Relaxed structures: TiVSi4

Films of TiVSi4 with (110) faces were cut to different thicknesses. Each has the bulk's composition, and bare surfaces. Indices refer to the conventional cell of the ordered crystal (F222). The in-plane lattice was held at the bulk's, and all atoms relaxed.

The (110) surface of TiVSi4 (F222), 4.1 Å film, relaxed in PBE (Quantum ESPRESSO):
12
Lattice="4.6912 0 0 0 8.4598 0 0 0 16.3531" pbc="T T F"
Si 1.761 1.4 7.002
Si 1.761 4.945 7.004
Si 4.106 0.35 7.129
Ti 4.108 3.172 7.1
Si 4.106 5.996 7.126
V 1.762 7.402 7.625
V 1.758 3.172 8.728
Si 4.104 1.766 9.227
Si 4.105 4.58 9.224
Si 1.759 0.715 9.349
Ti 4.103 7.401 9.253
Si 1.759 5.63 9.351

The (110) surface of TiVSi4 (F222), 6.1 Å film, relaxed in PBE (Quantum ESPRESSO):
18
Lattice="4.6912 0 0 0 8.4598 0 0 0 18.3847" pbc="T T F"
Si 2.126 4.087 6.583
Si 4.549 6.57 6.575
Ti 3.501 2.095 7.21
V 1.145 8.421 7.478
Si 4.595 4.293 7.733
Si 2.295 6.246 7.709
Si 1.157 2.216 8.376
Si 3.481 8.375 8.381
V 2.346 4.249 9.192
Ti 0.001 6.319 9.192
Si 3.536 2.216 10.009
Si 1.211 8.375 10.003
Si 0.097 4.293 10.652
Si 2.398 6.246 10.676
V 3.547 8.421 10.907
Ti 1.191 2.095 11.174
Si 2.567 4.087 11.801
Si 0.143 6.57 11.81

The (110) surface of TiVSi4 (F222), 8.1 Å film, relaxed in PBE (Quantum ESPRESSO):
24
Lattice="4.6912 0 0 0 8.4598 0 0 0 20.4163" pbc="T T F"
Si 2.139 4.084 6.659
Si 4.476 6.568 6.657
Ti 3.553 2.061 7.084
V 1.18 8.433 7.296
Si 4.58 4.302 7.78
Si 2.267 6.266 7.801
Si 1.185 2.179 8.333
Si 3.514 8.423 8.383
V 2.31 4.248 9.28
Ti 4.654 6.332 9.296
Si 3.586 2.112 9.752
Si 1.238 8.442 9.804
Si 4.627 4.212 10.612
Si 2.279 6.342 10.665
V 3.555 0.018 11.136
Ti 1.212 2.102 11.121
Si 2.352 4.193 12.033
Si 4.681 6.408 12.084
Si 1.285 0.072 12.637
Si 3.599 2.036 12.615
V 4.685 4.203 13.121
Ti 2.313 6.291 13.332
Si 1.39 2.338 13.76
Si 3.726 8.314 13.758
